Trigonal LuGa3Al2P6 from first principles

This crystal was derived from InGa3Al2P6 (P3m1; itself made from AlP by substitution) by replacing In by Lu.

The geometry is from r2SCAN (our DFT code, 500 eV cutoff) under symmetry constraints. Single-point runs followed with the hybrid HSE06 (our DFT code). Values from PBEsol (our DFT code) follow a separate relaxation.

Computing times, on virtual CPUs of a shared AMD EPYC server
Method | k-points | One run
r2SCAN (our DFT code) | 8×8×1 | 46 s on 1 CPU
PBEsol (our DFT code) | 8×8×1 | 22 s on 1 CPU
rSCAN (VASP) | 8×8×1 | not given
HSE06 (our DFT code) | 4×4×1 | 64 s on 1 CPU
DD-r2SCANH (our DFT code) | 4×4×1 | 69 s on 1 CPU
One run is the wall time to compute the 12-atom cell from scratch, at fixed geometry with those k-points, plus any analysis of its bands, orbitals and charges, which differs between methods. One run of DD-r2SCANH (our DFT code) leaves out the run for its permittivity.

A machine-learned potential finds that this structure, once disturbed, distorts and gains at least 29 meV per atom. The formation energy's elemental references include orthorhombic P.

{"space_group": "P3m1 (No. 156)", "abc_angstrom": [3.908, 3.908, 19.683], "angles": [90, 90, 120], "sites": [["Al", "1a", 0, 0, 0.9877], ["Al", "1b", 0.3333, 0.6667, 0.8272], ["P", "1a", 0, 0, 0.1075], ["P", "1b", 0.3333, 0.6667, 0.3061], ["P", "1a", 0, 0, 0.4678], ["P", "1b", 0.3333, 0.6667, 0.6276], ["P", "1a", 0, 0, 0.788], ["P", "1b", 0.3333, 0.6667, 0.9484], ["Ga", "1a", 0, 0, 0.347], ["Ga", "1b", 0.3333, 0.6667, 0.5069], ["Ga", "1a", 0, 0, 0.6671], ["Lu", "1b", 0.3333, 0.6667, 0.1687]]}

At 0 K, r2SCAN finds a vibration that is very soft or unstable.

Band gap (eV): r2SCAN gives 1.34, HSE06 gives 1.74, PBEsol gives 1.01
Formation energy (eV/atom): r2SCAN gives −0.658, PBEsol gives −0.506
Volume per atom (Å³): r2SCAN gives 21.69, PBEsol gives 21.47
Harmonic-mean electron mass (m_e): r2SCAN gives 0.911, PBEsol gives 0.837

In r2SCAN the gap is indirect; the valence edge is mainly P p.